Relaxed structures: NiN6H12O4

In NiN6H12O4, every Ni atom was replaced by Pd or Pt. Each began in the structure of NiN6H12O4, and the atoms and the lattice relaxed within its symmetry.

PtN6H12O4 (C2/m), relaxed in rev-vdW-DF2 (VASP) (doubtful: the cells may be in different spin or electronic states, so their differences needn't come from the stated change):
{"group": "C2/m", "cell": {"a": 9.765, "b": 6.651, "c": 5.605, "beta": 114.77}, "sites": [["H", "8j", 0.0253, 0.317, 0.7451], ["H", "8j", 0.115, 0.1679, 0.4685], ["H", "8j", 0.1481, 0.3174, 0.2536], ["N", "4i", 0.2026, 0, 0.9958], ["N", "8j", 0.0678, 0.2269, 0.2794], ["O", "4i", 0.1719, 0.5, 0.7855], ["O", "4i", 0.2164, 0, 0.7661], ["Pt", "2a", 0, 0, 0]]}

PdN6H12O4 (C2/m), held on the lattice of NiN6H12O4, relaxed in r2SCAN+rVV10 (VASP) (doubtful: the cells may be in different spin or electronic states, so their differences needn't come from the stated change):
{"group": "C2/m", "cell": {"a": 10.473, "b": 6.584, "c": 5.749, "beta": 115.03}, "sites": [["H", "8j", 0.0116, 0.3426, 0.7186], ["H", "8j", 0.1127, 0.1924, 0.4842], ["H", "8j", 0.1473, 0.3393, 0.284], ["N", "4i", 0.1883, 0, 0.9984], ["N", "8j", 0.0721, 0.253, 0.3045], ["O", "4i", 0.2004, 0, 0.7881], ["O", "4i", 0.2036, 0.5, 0.7937], ["Pd", "2a", 0, 0, 0]]}

PdN6H12O4 (C2/m), held on the lattice of NiN6H12O4, relaxed in rev-vdW-DF2 (VASP) (doubtful: the cells may be in different spin or electronic states, so their differences needn't come from the stated change):
{"group": "C2/m", "cell": {"a": 10.469, "b": 6.702, "c": 5.817, "beta": 114.46}, "sites": [["H", "8j", 0.0138, 0.3381, 0.7264], ["H", "8j", 0.1116, 0.1903, 0.4757], ["H", "8j", 0.1463, 0.3355, 0.2745], ["N", "4i", 0.1889, 0, 0.9934], ["N", "8j", 0.071, 0.25, 0.2972], ["O", "4i", 0.2002, 0, 0.7826], ["O", "4i", 0.202, 0.5, 0.8022], ["Pd", "2a", 0, 0, 0]]}
